Trigonal CsAuC2N2 from first principles

CsAuC2N2 was built from KAuC2N2 (R-3) by replacing K by Cs.

How was it computed?
Structure relaxed by PBE in the program VASP. Also run on that structure: the hybrid PBE0@PBE (GPAW). Relaxed separately: the machine-learned potential SevenNet-0.

Computing times, on virtual CPUs of a shared server
Method | k-points | One run
PBE (VASP) | 4×4×4 | not given
SCAN (VASP) | 4×4×4 | not given
PBE0@PBE (GPAW) | 2×2×2 | 4.5 min on 8 CPUs
SevenNet-0 | n/a | under 1 s on 1 CPU
One run is the wall time to compute the 18-atom cell from scratch, at fixed geometry with those k-points, plus any analysis of its bands, orbitals and charges, which differs between methods.

The formation energy's elemental references include diamond-cubic C.

What does the calculation predict?
Property | PBE | PBE0@PBE | SevenNet-0
Band gap (eV) | 3.76 | 5.50 | n/a
Formation energy (eV/atom) | −0.164 | n/a | −0.182
Volume per atom (Å³) | 31.51 | n/a | 31.47
Bulk modulus (GPa) | n/a | n/a | 12

In PBE the gap is direct; the valence edge is mainly Au d and Au s; the conduction edge is mainly N p and Au p.

What is known of its stability?
At 0 K, SevenNet-0 finds no imaginary vibration in a supercell of 72 atoms.

Where are the atoms?
The crystal is trigonal (R-3). Its primitive cell in POSCAR format:
CsAuC2N2
1.0
4.3018 7.4509 0
8.6036 0 0
-4.3018 -2.4836 -8.8487
C N Cs Au
6 6 3 3
Direct
0.8341 0.4431 0.2957
0.4431 0.0185 0.2957
0.0185 0.8341 0.2957
0.1659 0.5569 0.7043
0.5569 0.9815 0.7043
0.9815 0.1659 0.7043
0.7381 0.4071 0.1732
0.4071 0.0279 0.1732
0.0279 0.7381 0.1732
0.2619 0.5929 0.8268
0.5929 0.9721 0.8268
0.9721 0.2619 0.8268
0 0 0
0.3492 0.3492 0.0476
0.6508 0.6508 0.9524
0 0 0.5
0 0.5 0.5
0.5 0 0.5